Relaxed structures: Co4Ni4Si3Ge

A uniaxial stress strained Co4Ni4Si3Ge along [010]. Positive strain is tensile. Indices refer to the conventional cell of the ordered crystal (Pm). The atoms and the rest of the lattice relaxed, so that the only stress is the imposed one.

Co4Ni4Si3Ge (Pm), -2% uniaxial strain along [010], relaxed in PBE (VASP):
{"group": "Pm", "cell": {"a": 5.055, "b": 3.657, "c": 7.157, "beta": 90.46}, "sites": [["Co", "1a", 0.4512, 0, 0.0333], ["Co", "1a", 0.842, 0, 0.3207], ["Co", "1b", 0.1723, 0.5, 0.1884], ["Co", "1b", 0.5388, 0.5, 0.4658], ["Ge", "1b", 0.7061, 0.5, 0.1444], ["Ni", "1a", 0.3264, 0, 0.6854], ["Ni", "1a", 0.959, 0, 0.952], ["Ni", "1b", 0.0412, 0.5, 0.5446], ["Ni", "1b", 0.6688, 0.5, 0.8087], ["Si", "1a", 0.296, 0, 0.3562], ["Si", "1a", 0.7782, 0, 0.6324], ["Si", "1b", 0.2199, 0.5, 0.8682]]}

Co4Ni4Si3Ge (Pm), -1% uniaxial strain along [010], relaxed in PBE (VASP):
{"group": "Pm", "cell": {"a": 5.033, "b": 3.694, "c": 7.131, "beta": 90.46}, "sites": [["Co", "1a", 0.453, 0, 0.0331], ["Co", "1a", 0.8408, 0, 0.3204], ["Co", "1b", 0.1732, 0.5, 0.1883], ["Co", "1b", 0.5374, 0.5, 0.4664], ["Ge", "1b", 0.7052, 0.5, 0.1453], ["Ni", "1a", 0.3244, 0, 0.685], ["Ni", "1a", 0.9604, 0, 0.9527], ["Ni", "1b", 0.0397, 0.5, 0.544], ["Ni", "1b", 0.6706, 0.5, 0.8089], ["Si", "1a", 0.2972, 0, 0.355], ["Si", "1a", 0.7785, 0, 0.6335], ["Si", "1b", 0.2194, 0.5, 0.8672]]}

Co4Ni4Si3Ge (Pm), +1% uniaxial strain along [010], relaxed in PBE (VASP):
{"group": "Pm", "cell": {"a": 4.996, "b": 3.769, "c": 7.075, "beta": 90.47}, "sites": [["Co", "1a", 0.457, 0, 0.0324], ["Co", "1a", 0.8386, 0, 0.3204], ["Co", "1b", 0.1749, 0.5, 0.1878], ["Co", "1b", 0.5341, 0.5, 0.4679], ["Ge", "1b", 0.7038, 0.5, 0.1475], ["Ni", "1a", 0.3202, 0, 0.6839], ["Ni", "1a", 0.9637, 0, 0.954], ["Ni", "1b", 0.0363, 0.5, 0.5431], ["Ni", "1b", 0.6746, 0.5, 0.8099], ["Si", "1a", 0.2994, 0, 0.3524], ["Si", "1a", 0.7784, 0, 0.636], ["Si", "1b", 0.2191, 0.5, 0.8647]]}

Co4Ni4Si3Ge (Pm), +2% uniaxial strain along [010], relaxed in PBE (VASP):
{"group": "Pm", "cell": {"a": 4.982, "b": 3.806, "c": 7.047, "beta": 90.49}, "sites": [["Co", "1a", 0.4592, 0, 0.032], ["Co", "1a", 0.8376, 0, 0.3206], ["Co", "1b", 0.1756, 0.5, 0.1874], ["Co", "1b", 0.5322, 0.5, 0.4687], ["Ge", "1b", 0.7031, 0.5, 0.1488], ["Ni", "1a", 0.3178, 0, 0.6831], ["Ni", "1a", 0.9655, 0, 0.9547], ["Ni", "1b", 0.0345, 0.5, 0.5425], ["Ni", "1b", 0.6769, 0.5, 0.8107], ["Si", "1a", 0.3003, 0, 0.3509], ["Si", "1a", 0.7781, 0, 0.6374], ["Si", "1b", 0.2192, 0.5, 0.8633]]}

Co4Ni4Si3Ge (Pm), +2% uniaxial strain along [010], other dimensions held, relaxed in PBE (VASP):
{"group": "Pm", "cell": {"a": 5.013, "b": 3.806, "c": 7.103, "beta": 90.46}, "sites": [["Co", "1a", 0.4579, 0, 0.033], ["Co", "1a", 0.8382, 0, 0.3204], ["Co", "1b", 0.1754, 0.5, 0.1879], ["Co", "1b", 0.5331, 0.5, 0.4676], ["Ge", "1b", 0.7044, 0.5, 0.1478], ["Ni", "1a", 0.3196, 0, 0.6839], ["Ni", "1a", 0.9647, 0, 0.9532], ["Ni", "1b", 0.0353, 0.5, 0.5436], ["Ni", "1b", 0.6751, 0.5, 0.8098], ["Si", "1a", 0.2988, 0, 0.352], ["Si", "1a", 0.7775, 0, 0.636], ["Si", "1b", 0.22, 0.5, 0.8648]]}
